Relaxed structures: AgIn

Biaxial strain was applied to AgIn in the (100) plane. Positive strain is tensile. Indices refer to the conventional cell of the ordered crystal (P4/mmm). On the cubic axes of the simpler crystal in which Ag and In aren't told apart, (100) is of the type {110}. The atoms and the rest of the lattice relaxed, so that the only stress is the imposed one.

AgIn (P4/mmm), unstable to distortion according to a learned potential, relaxed in PBEsol (VASP):
{"group": "P4/mmm", "cell": {"a": 3.077, "c": 4.185}, "sites": [["Ag", "1a", 0, 0, 0], ["In", "1d", 0.5, 0.5, 0.5]]}

AgIn (P4/mmm), unstable to distortion according to a learned potential, relaxed in PBE (SIESTA):
{"group": "P4/mmm", "cell": {"a": 3.141, "c": 4.311}, "sites": [["Ag", "1a", 0, 0, 0], ["In", "1d", 0.5, 0.5, 0.5]]}

AgIn (P4/mmm), -1% biaxial strain in the (100) plane, relaxed in PBEsol (VASP):
{"group": "Pmmm", "cell": {"a": 3.046, "b": 3.136, "c": 4.143}, "sites": [["Ag", "1a", 0, 0, 0], ["In", "1h", 0.5, 0.5, 0.5]]}

AgIn (P4/mmm), -1% biaxial strain in the (100) plane, relaxed in PBE (SIESTA):
{"group": "Pmmm", "cell": {"a": 3.11, "b": 3.196, "c": 4.269}, "sites": [["Ag", "1a", 0, 0, 0], ["In", "1h", 0.5, 0.5, 0.5]]}

AgIn (P4/mmm), -0.5% biaxial strain in the (100) plane, relaxed in PBEsol (VASP):
{"group": "Pmmm", "cell": {"a": 3.061, "b": 3.106, "c": 4.164}, "sites": [["Ag", "1a", 0, 0, 0], ["In", "1h", 0.5, 0.5, 0.5]]}

AgIn (P4/mmm), -0.5% biaxial strain in the (100) plane, relaxed in PBE (SIESTA):
{"group": "Pmmm", "cell": {"a": 3.126, "b": 3.168, "c": 4.29}, "sites": [["Ag", "1a", 0, 0, 0], ["In", "1h", 0.5, 0.5, 0.5]]}

AgIn (P4/mmm), +0.5% biaxial strain in the (100) plane, relaxed in PBEsol (VASP):
{"group": "Pmmm", "cell": {"a": 3.048, "b": 3.092, "c": 4.206}, "sites": [["Ag", "1a", 0, 0, 0], ["In", "1h", 0.5, 0.5, 0.5]]}

AgIn (P4/mmm), +0.5% biaxial strain in the (100) plane, relaxed in PBE (SIESTA):
{"group": "Pmmm", "cell": {"a": 3.108, "b": 3.157, "c": 4.333}, "sites": [["Ag", "1a", 0, 0, 0], ["In", "1h", 0.5, 0.5, 0.5]]}

AgIn (P4/mmm), +1% biaxial strain in the (100) plane, relaxed in PBEsol (VASP):
{"group": "Pmmm", "cell": {"a": 3.009, "b": 3.107, "c": 4.227}, "sites": [["Ag", "1a", 0, 0, 0], ["In", "1h", 0.5, 0.5, 0.5]]}

AgIn (P4/mmm), +1% biaxial strain in the (100) plane, relaxed in PBE (SIESTA):
{"group": "Pmmm", "cell": {"a": 3.086, "b": 3.173, "c": 4.355}, "sites": [["Ag", "1a", 0, 0, 0], ["In", "1h", 0.5, 0.5, 0.5]]}

AgIn (P4/mmm), +1% biaxial strain in the (100) plane, other dimensions held, relaxed in PBEsol (VASP):
{"group": "Pmmm", "cell": {"a": 3.077, "b": 3.107, "c": 4.227}, "sites": [["Ag", "1a", 0, 0, 0], ["In", "1h", 0.5, 0.5, 0.5]]}

AgIn (P4/mmm), +1% biaxial strain in the (100) plane, other dimensions held, relaxed in PBE (SIESTA):
{"group": "Pmmm", "cell": {"a": 3.141, "b": 3.173, "c": 4.355}, "sites": [["Ag", "1a", 0, 0, 0], ["In", "1h", 0.5, 0.5, 0.5]]}
